Computed properties of Mg3Au3GaSb (R3m)

Mg3Au3GaSb was modelled from Ag3Cu3GaSb (R3m; itself made from Cu3Sn by substitution) by replacing Cu by Au, then replacing Ag by Mg.

How was it computed?
VASP relaxed the cell in PBE, with PBE PAW potentials (Mg, Ga_d, Sb, Au), a 450 eV cutoff, Gaussian smearing of 0.1 eV. A copy was also relaxed with the machine-learned potential MACE-MPA-0.

Computing times, on virtual CPUs of a shared server
Method | k-points | One run
PBE (VASP) | 10×10×10 | 2.7 min on 2 CPUs
MACE-MPA-0 | n/a | under 1 s on 1 CPU
One run is the wall time to compute the 8-atom cell from scratch, at fixed geometry with those k-points, plus any analysis of its bands, orbitals and charges, which differs between methods.

An atom moved by 1.2 Å as the cell relaxed, so its bonds may not be those that it was built with. The cell's proportions changed by 25% as it relaxed. A machine-learned potential finds that this structure, once disturbed, distorts and gains at least 74 meV per atom. The density of states is a broadened average over interpolated bands, and can be 20% or more from the value at the Fermi level itself.

Where are the atoms?
The crystal is trigonal (R3m). Its primitive cell in fractional coordinates:
a, b, c = 4.53, 4.53, 9.724 Å; α, β, γ = 103.47°, 90°, 60°
Au 0.2784 0.4431 0.1647
Au 0.7598 0.4804 0.7206
Au 0.1749 0.6502 0.4752
Ga 0.4754 0.0493 0.5739
Mg 0.8615 0.277 0.4154
Mg 0.5847 0.8306 0.2459
Mg 0.3788 0.2423 0.8635
Sb 0.9864 0.0272 0.0408

What does the calculation predict?
Property | Method and value
Formation energy (eV/atom) | PBE gives −0.306, MACE-MPA-0 gives −0.297
Volume per atom (Å³) | PBE gives 20.80, MACE-MPA-0 gives 20.89
Density of states at E_F (states/eV per atom) | PBE gives 0.31

It has no band gap in PBE. Local-orbital PBEsol in the program SIESTA has no result, as it relaxes the crystal to another structure.

What is known of its stability?
At 0 K, MACE-MPA-0 finds it unstable against strain.